Relaxed structures: Al11GeH36

A second Ge atom was put on Al sites at different distances from the first, in Ge-doped AlH3. All runs used one cell of 48 atoms, in which the atoms and the lattice relaxed.

Al11GeH36 (C2/m), spin-polarized, relaxed in PBEsol (VASP):
{"group": "C2/m", "cell": {"a": 10.859, "b": 11.634, "c": 9.123, "beta": 125.89}, "sites": [["Al", "2a", 0, 0, 0], ["Al", "4h", 0, 0.2495, 0.5], ["Al", "4i", 0.1461, 0, 0.5823], ["Al", "4i", 0.1479, 0.5, 0.5876], ["Al", "8j", 0.0632, 0.2458, 0.914], ["Ge", "2b", 0, 0.5, 0], ["H", "4e", 0.25, 0.25, 0], ["H", "4i", 0.0176, 0.5, 0.6391], ["H", "4i", 0.0192, 0, 0.6404], ["H", "4i", 0.1873, 0, 0.1968], ["H", "4i", 0.1875, 0.5, 0.1983], ["H", "4i", 0.2499, 0, 0.4985], ["H", "8j", 0.0071, 0.2478, 0.6958], ["H", "8j", 0.0595, 0.098, 0.9124], ["H", "8j", 0.0606, 0.3964, 0.9145], ["H", "8j", 0.1191, 0.2461, 0.1396], ["H", "8j", 0.1431, 0.3508, 0.5876], ["H", "8j", 0.1441, 0.1492, 0.5858]]}

Al5GeH18 (Cm), middle pair, relaxed in PBEsol (VASP):
{"group": "Cm", "cell": {"a": 10.815, "b": 11.645, "c": 8.918, "beta": 124.97}, "sites": [["Al", "2a", 0.1344, 0.5, 0.5674], ["Al", "2a", 0.1369, 0, 0.6112], ["Al", "2a", 0.3423, 0.5, 0.3995], ["Al", "2a", 0.4723, 0.5, 0.9828], ["Al", "4b", 0.0928, 0.2382, 0.9337], ["Al", "4b", 0.4426, 0.2406, 0.0831], ["Al", "4b", 0.4928, 0.2581, 0.4995], ["Ge", "2a", 0.0204, 0.5, 0.9796], ["Ge", "2a", 0.3378, 0, 0.4181], ["H", "2a", 0.0089, 0.5, 0.636], ["H", "2a", 0.1713, 0, 0.2146], ["H", "2a", 0.2073, 0.5, 0.1726], ["H", "2a", 0.2097, 0.5, 0.4467], ["H", "2a", 0.2573, 0, 0.5308], ["H", "2a", 0.2668, 0, 0.8305], ["H", "2a", 0.3007, 0.5, 0.7729], ["H", "2a", 0.4491, 0, 0.3403], ["H", "2a", 0.486, 0.5, 0.6317], ["H", "2a", 0.4893, 0.5, 0.3723], ["H", "4b", 0.0081, 0.2452, 0.6985], ["H", "4b", 0.0468, 0.0941, 0.908], ["H", "4b", 0.1194, 0.3546, 0.5647], ["H", "4b", 0.1269, 0.224, 0.1543], ["H", "4b", 0.1393, 0.1491, 0.5827], ["H", "4b", 0.1444, 0.3738, 0.9596], ["H", "4b", 0.2649, 0.189, 0.9918], ["H", "4b", 0.342, 0.3496, 0.4047], ["H", "4b", 0.3493, 0.1441, 0.4248], ["H", "4b", 0.4057, 0.2365, 0.867], ["H", "4b", 0.4115, 0.3928, 0.0593], ["H", "4b", 0.4722, 0.2545, 0.2928], ["H", "4b", 0.4962, 0.0965, 0.122]]}

Al5GeH18 (C2), far pair, relaxed in PBEsol (VASP):
{"group": "C2", "cell": {"a": 10.766, "b": 11.604, "c": 8.967, "beta": 124.72}, "sites": [["Al", "2a", 0, 0.499, 0], ["Al", "2b", 0, 0.2465, 0.5], ["Al", "4c", 0.0571, 0.4983, 0.4057], ["Al", "4c", 0.0895, 0.9917, 0.4414], ["Al", "4c", 0.1478, 0.253, 0.0963], ["Al", "4c", 0.148, 0.7458, 0.086], ["Ge", "2a", 0, 0.0038, 0], ["Ge", "2b", 0, 0.7565, 0.5], ["H", "4c", 0.0049, 0.2498, 0.133], ["H", "4c", 0.0172, 0.7498, 0.1392], ["H", "4c", 0.0199, 0.4969, 0.8219], ["H", "4c", 0.0241, 0.0092, 0.1984], ["H", "4c", 0.0347, 0.6518, 0.3942], ["H", "4c", 0.0603, 0.1417, 0.4174], ["H", "4c", 0.0624, 0.3479, 0.4131], ["H", "4c", 0.1073, 0.9841, 0.6473], ["H", "4c", 0.1225, 0.4924, 0.6349], ["H", "4c", 0.1298, 0.8628, 0.4079], ["H", "4c", 0.1355, 0.9001, 0.0788], ["H", "4c", 0.141, 0.0987, 0.0766], ["H", "4c", 0.1458, 0.5981, 0.097], ["H", "4c", 0.1469, 0.4011, 0.1046], ["H", "4c", 0.184, 0.2499, 0.7041], ["H", "4c", 0.2086, 0.7336, 0.6857], ["H", "4c", 0.2249, 0.5385, 0.4509], ["H", "4c", 0.2384, 0.752, 0.9807]]}
